Relaxed structures: Cd2SSe

One point defect at a time was put into Cd2SSe: Se vacancy; S-on-Se antisite; Cd vacancy. The perfect cell has 32 atoms. Its lattice was held, and the atoms relaxed.

A neutral Se vacancy in Cd2SSe (P-4m2), 32-atom cell, relaxed in PBE (Quantum ESPRESSO):
{"group": "Fmm2", "cell": {"a": 17.165, "b": 17.165, "c": 12.139}, "sites": [["Cd", "8c", 0, 0.126, 0.3725], ["Cd", "8c", 0, 0.142, 0.8517], ["Cd", "8d", 0.0838, 0, 0.1181], ["Cd", "8d", 0.1317, 0, 0.6255], ["Cd", "16e", 0.129, 0.2458, 0.1351], ["Cd", "16e", 0.2473, 0.1199, 0.3733], ["S", "16e", 0.1238, 0.122, 0.2523], ["S", "16e", 0.1269, 0.1244, 0.7495], ["Se", "4a", 0, 0, 0.5044], ["Se", "8b", 0.25, 0.25, 0.4982], ["Se", "8c", 0, 0.2481, 0.0069], ["Se", "8d", 0.2337, 0, 0.0106]]}

A neutral S-on-Se antisite in Cd2SSe (P-4m2), 32-atom cell, relaxed in PBE (Quantum ESPRESSO):
{"group": "I-42m", "cell": {"a": 12.138, "c": 12.139}, "sites": [["Cd", "8i", 0.1211, 0.1211, 0.8735], ["Cd", "8i", 0.1255, 0.1255, 0.369], ["Cd", "16j", 0.1247, 0.3741, 0.6316], ["S", "2a", 0, 0, 0], ["S", "16j", 0.0001, 0.2487, 0.7515], ["Se", "2b", 0, 0, 0.5], ["Se", "4c", 0, 0.5, 0], ["Se", "8i", 0.2489, 0.2489, 0.9998]]}

A neutral Cd vacancy in Cd2SSe (P-4m2), 32-atom cell, spin-polarized, relaxed in PBE (Quantum ESPRESSO):
{"group": "Fmm2", "cell": {"a": 17.165, "b": 17.165, "c": 12.139}, "sites": [["Cd", "4a", 0, 0, 0.0034], ["Cd", "8b", 0.25, 0.25, 0.0064], ["Cd", "8c", 0, 0.248, 0.5095], ["Cd", "8d", 0.2433, 0, 0.503], ["Cd", "16e", 0.1214, 0.1254, 0.7403], ["Cd", "16e", 0.1246, 0.1209, 0.2465], ["S", "8c", 0, 0.1242, 0.1242], ["S", "8c", 0, 0.1244, 0.6222], ["S", "16e", 0.2499, 0.1243, 0.6256], ["Se", "8d", 0.1135, 0, 0.3817], ["Se", "8d", 0.1277, 0, 0.8742], ["Se", "16e", 0.1247, 0.2494, 0.3745]]}
